Cubic Mn4Rh8Al3Si from first principles

Mn4Rh8Al3Si was built from MnRh2Al (Fm-3m) by replacing 25% of the Al by Si in an ordered pattern.

VASP relaxed the cell in PBEsol, with PBE PAW potentials (Al, Si, Mn_pv, Rh_pv), a 500 eV cutoff, Gaussian smearing of 0.1 eV. A copy was also relaxed with the machine-learned potential SevenNet-0.

Computing times, on virtual CPUs of a shared Intel Xeon server
Method | k-points | One run
PBEsol (VASP) | 6×6×6 | not given
SevenNet-0 | n/a | under 1 s on 1 CPU
PBEsol+DMFT (w2dynamics) | 6×6×6 | 13 min on 8 CPUs
One run is the wall time to compute the 16-atom cell from scratch, at fixed geometry with those k-points, plus any analysis of its bands, orbitals and charges, which differs between methods. DMFT's k-points and times are for primitive cells, which can have fewer atoms, and one run covers its bands and all the iterations of its loop.

The formation energy's elemental references include antiferromagnetic fcc Mn. The orbital moments come from the runs for the magnetic anisotropy, which add spin-orbit coupling to each method's collinear density on a finer k-mesh than the one listed (in the first method, 8×8×8), with the spins along a cube axis. The element is Mn. Such a moment is a mean over its atoms, is positive along an atom's spin, and counts only what lies near the atom, in a way that differs between programs. In tests, PBEsol's were about right for Ni, but 25 to 40% below the measured ones for Fe and Co. The spins were started parallel, and another order may lie lower.

Property | Method and value
Formation energy (eV/atom) | PBEsol gives −0.646, SevenNet-0 gives −0.667
Spin moment per atom (μB) | PBEsol gives 1.07
Volume per atom (Å³) | PBEsol gives 13.16, SevenNet-0 gives 13.75
Orbital moment of the most magnetic element (μB) | PBEsol gives 0.024

It has no band gap in PBEsol, and the states at the Fermi level are mainly Rh d and Mn d. Dynamical mean-field theory (PBEsol+DMFT in w2dynamics; U = 6 eV and J = 0.76 eV on Mn d; U = 4.5 eV and J = 0.67 eV on Rh d) describes the paramagnet at 600 K. Such results depend on U and J. The paramagnet is a bad metal, in which d electrons of Mn scatter too strongly to form quasiparticles, so it has no mass enhancement. It has unscreened d moments of up to 3.9 μB.

At 0 K, SevenNet-0 finds no imaginary vibration at the zone centre. Its PBEsol energy of mixing from MnRh2Al and MnRh2Si in the Fm-3m structure is −20 meV/atom.

data_Mn4Rh8Al3Si
_symmetry_space_group_name_H-M 'Pm-3m'
_symmetry_Int_Tables_number 221
_cell_length_a 5.949
_cell_length_b 5.949
_cell_length_c 5.949
_cell_angle_alpha 90
_cell_angle_beta 90
_cell_angle_gamma 90
loop_
_atom_site_label
_atom_site_fract_x
_atom_site_fract_y
_atom_site_fract_z
Si1 0.5 0.5 0.5
Al1 0 0 0.5
Mn1 0 0 0
Mn2 0 0.5 0.5
Rh1 0.2534 0.2534 0.2534